Relaxed structures: LiCa2NSe

One point defect at a time was put into LiCa2NSe: N vacancy; Li-on-Ca antisite; Xe interstitial. The perfect cell has 40 atoms. Its lattice was held, and the atoms relaxed.

LiCa2NSe (P4/mmm), relaxed in PBEsol:
{"group": "P4/mmm", "cell": {"a": 4.757, "c": 3.98}, "sites": [["Ca", "2e", 0, 0.5, 0.5], ["Li", "1a", 0, 0, 0], ["N", "1b", 0, 0, 0.5], ["Se", "1c", 0.5, 0.5, 0]]}

A neutral N vacancy in LiCa2NSe (P4/mmm), 40-atom cell, relaxed in PBEsol:
{"group": "I4/mmm", "cell": {"a": 9.513, "c": 15.922}, "sites": [["Ca", "8i", 0, 0.2622, 0], ["Ca", "8j", 0, 0.2475, 0.5], ["Ca", "16n", 0, 0.2502, 0.2519], ["Li", "4e", 0, 0, 0.1332], ["Li", "4e", 0, 0, 0.3758], ["Li", "8g", 0, 0.5, 0.1263], ["N", "2b", 0, 0, 0.5], ["N", "4c", 0, 0.5, 0], ["N", "4d", 0, 0.5, 0.25], ["N", "4e", 0, 0, 0.2534], ["Se", "16m", 0.2467, 0.2467, 0.1237]]}

A neutral Li-on-Ca antisite in LiCa2NSe (P4/mmm), 40-atom cell, spin-polarized, relaxed in PBEsol:
{"group": "Immm", "cell": {"a": 9.513, "b": 9.513, "c": 15.922}, "sites": [["Ca", "2b", 0, 0.5, 0.5], ["Ca", "2c", 0, 0, 0.5], ["Ca", "2d", 0, 0.5, 0], ["Ca", "4i", 0, 0, 0.2507], ["Ca", "4j", 0, 0.5, 0.255], ["Ca", "8k", 0.25, 0.25, 0.25], ["Ca", "8n", 0.241, 0.2452, 0], ["Li", "2a", 0, 0, 0], ["Li", "8m", 0.2337, 0, 0.1229], ["Li", "8m", 0.2468, 0.5, 0.1255], ["N", "4e", 0.2488, 0, 0], ["N", "4f", 0.2485, 0.5, 0], ["N", "8m", 0.2488, 0, 0.2484], ["Se", "8l", 0, 0.2471, 0.3759], ["Se", "8l", 0, 0.2548, 0.1273]]}

A neutral Xe interstitial in LiCa2NSe (P4/mmm), 40-atom cell, relaxed in PBEsol:
41
Lattice="0 9.5135 0 -9.5135 0 0 4.7567 4.7567 7.961" pbc="T T T"
Li -4.764 0.034 0.035
Se -7.466 2.284 0.045
Se -2.062 2.283 0.045
Li -0.007 4.553 0.037
Se -7.154 7.059 0.034
Se -2.374 7.061 0.035
Li -0.009 0.089 0.054
Ca -4.764 2.97 0.229
N -4.765 4.792 1.697
Ca -0.007 7.091 1.852
N -4.765 9.265 1.874
Ca -7.152 4.665 2.04
Ca -2.377 4.666 2.038
N -0.008 4.723 2.049
Ca -4.764 7.08 2.05
Ca -7.106 9.522 2.035
Ca -2.423 9.522 2.036
Ca -0.008 2.3 2.062
N -0.008 9.415 2.085
Xe -4.764 2.277 3.062
Li -0.009 4.38 4.02
Li -4.763 4.807 3.979
Se -6.973 7.041 3.96
Se -2.556 7.04 3.96
Li -4.766 9.294 3.993
Li -0.007 9.801 4.115
Se -1.881 11.807 4.254
Se 1.867 11.806 4.254
Ca -0.008 7.031 5.205
N -4.765 4.68 5.968
Ca -2.413 4.755 6.046
Ca 2.397 4.756 6.045
N -0.008 4.877 6.046
Ca -4.764 7.081 5.957
N -4.765 9.452 5.973
Ca -2.381 9.434 6.053
Ca 2.365 9.434 6.055
Ca -4.766 11.828 6.071
N -0.008 9.117 6.228
Ca -0.007 12.097 6.239
Li -0.014 10.153 7.891
